Relaxed structures: BaMgGa3

One point defect at a time was put into BaMgGa3: Ba-on-Mg antisite; B interstitial. The perfect cell has 25 atoms. Its lattice was held, and the atoms relaxed.

A neutral Ba-on-Mg antisite in BaMgGa3 (I-4m2), 25-atom cell, relaxed in r2SCAN:
{"group": "I-4", "cell": {"a": 10.161, "c": 11.465}, "sites": [["Ba", "2a", 0, 0, 0], ["Ba", "2c", 0, 0.5, 0.25], ["Ba", "8g", 0.0961, 0.3011, 0.4995], ["Ga", "2d", 0, 0.5, 0.75], ["Ga", "4e", 0, 0, 0.3873], ["Ga", "8g", 0.1019, 0.8092, 0.2538], ["Ga", "8g", 0.1046, 0.3019, 0.8822], ["Ga", "8g", 0.1154, 0.2767, 0.1043], ["Mg", "8g", 0.0933, 0.8002, 0.7488]]}

A neutral Ba-on-Mg antisite in BaMgGa3 (I-4m2), 25-atom cell, relaxed in PBEsol:
{"group": "I-4", "cell": {"a": 10.068, "c": 11.35}, "sites": [["Ba", "2a", 0, 0, 0], ["Ba", "2c", 0, 0.5, 0.25], ["Ba", "8g", 0.096, 0.3018, 0.4989], ["Ga", "2d", 0, 0.5, 0.75], ["Ga", "4e", 0, 0, 0.3883], ["Ga", "8g", 0.1014, 0.8081, 0.2536], ["Ga", "8g", 0.1034, 0.3014, 0.8828], ["Ga", "8g", 0.1147, 0.2778, 0.1042], ["Mg", "8g", 0.0939, 0.8001, 0.7478]]}

A neutral B interstitial in BaMgGa3 (I-4m2), 25-atom cell, relaxed in r2SCAN:
26
Lattice="2.272 -6.816 5.7326 -2.272 6.816 5.7326 -6.816 -2.272 -5.7326" pbc="T T T"
Mg -4.364 -2.383 -2.812
Ga -6.849 0.062 -2.724
Ga -6.783 -2.279 -1.34
Ba -4.561 -0.044 -0.022
Ba -4.525 -4.559 0.055
Ba -0.075 0.078 0.316
Ga -2.301 -2.316 1.377
Ga -6.956 2.194 1.361
Ga -2.319 -6.847 1.479
Ga -2.464 2.362 1.671
Mg -2.263 -4.523 2.946
Ga -4.776 1.587 2.903
Ga -4.586 -2.324 2.974
Ga -0.05 -2.326 2.959
Mg -6.923 -0.12 2.951
Mg -2.384 -0.135 2.977
B -3.995 3.415 3.064
Ga -4.507 -4.572 4.53
Ga -4.462 4.81 4.506
Ga -0.049 -4.453 4.585
Ga -4.623 -0.266 4.597
Ba -2.383 2.255 5.648
Ba -2.28 -2.276 5.87
Ga -0.025 0.062 6.999
Mg 0.096 -2.002 8.702
Ga -2.271 0.158 8.706

A neutral B interstitial in BaMgGa3 (I-4m2), 25-atom cell, relaxed in PBEsol:
26
Lattice="2.2513 -6.7538 5.6752 -2.2513 6.7538 5.6752 -6.7538 -2.2513 -5.6752" pbc="T T T"
Mg -4.284 -2.388 -2.784
Ga -6.792 0.067 -2.704
Ga -6.705 -2.257 -1.346
Ba -4.52 -0.05 -0.026
Ba -4.486 -4.52 0.069
Ba -0.067 0.071 0.334
Ga -6.914 2.147 1.34
Ga -2.284 -2.299 1.362
Ga -2.297 -6.791 1.47
Ga -2.444 2.353 1.647
Mg -2.224 -4.485 2.924
Ga -4.541 -2.283 2.925
Ga -0.055 -2.32 2.942
Mg -6.878 -0.135 2.943
Mg -2.366 -0.123 2.95
Ga -4.768 1.587 2.865
B -3.963 3.415 2.985
Ga -4.452 -4.522 4.489
Ga -4.4 4.759 4.492
Ga -0.049 -4.426 4.593
Ga -4.588 -0.254 4.574
Ba -2.37 2.239 5.569
Ba -2.261 -2.255 5.799
Ga -0.036 0.072 6.896
Mg 0.108 -1.961 8.615
Ga -2.255 0.139 8.609
